Tm3PbSi (Pm-3m)

Tm3PbSi was derived from Tm3PbC (Pm-3m) by replacing C by Si.

We optimised the atoms and lattice with plane-wave PBEsol in VASP, keeping the symmetry. We then ran MVS (VASP) on the result. For comparison we relaxed it with the machine-learned potential PET-OMat-S and r2SCAN (VASP).

Computing times, on virtual CPUs of a shared Intel Xeon server
Method | k-points | One run
PBEsol (VASP) | 7×7×7 | 2.8 min on 12 CPUs
MVS (VASP) | 7×7×7 | 68 min on 1 CPU
r2SCAN (VASP) | 7×7×7 | 9.3 min on 16 CPUs
PET-OMat-S | n/a | under 1 s on 1 CPU
One run is the wall time to compute the 5-atom cell from scratch, at fixed geometry with those k-points, plus any analysis of its bands, orbitals and charges, which differs between methods.

A machine-learned potential finds that this structure, once disturbed, distorts and gains at least 147 meV per atom. PBEsol: Without U the 4f levels lie too near the Fermi level. MVS: Without U the 4f levels lie too near the Fermi level. r2SCAN: Without U the 4f levels lie too near the Fermi level. MVS is the meta-GGA “made very simple”, a forerunner of SCAN. The density of states is a broadened average over interpolated bands, and can be 20% or more from the value at the Fermi level itself. The spins were started parallel, and another order may lie lower.

Property | PBEsol | PET-OMat-S | MVS | r2SCAN
Formation energy (eV/atom) | −0.304 | −0.329 | n/a | n/a
Spin moment per atom (μB) | 0.89 | n/a | 1.05 | 0.98
Volume per atom (Å³) | 30.35 | 29.30 | n/a | 30.72
Bulk modulus (GPa) | n/a | 54 | n/a | n/a
Density of states at E_F (states/eV per atom) | 5.34 | n/a | 2.96 | 2.87

It has no band gap in PBEsol, and the states at the Fermi level are mainly Tm f.

At 0 K, PET-OMat-S finds it unstable, with imaginary vibration in a supercell of 40 atoms (down to 35i cm⁻¹).

data_Tm3PbSi
_symmetry_space_group_name_H-M 'Pm-3m'
_symmetry_Int_Tables_number 221
_cell_length_a 5.334
_cell_length_b 5.334
_cell_length_c 5.334
_cell_angle_alpha 90
_cell_angle_beta 90
_cell_angle_gamma 90
loop_
_atom_site_label
_atom_site_fract_x
_atom_site_fract_y
_atom_site_fract_z
Si1 0.5 0.5 0.5
Tm1 0 0.5 0.5
Pb1 0 0 0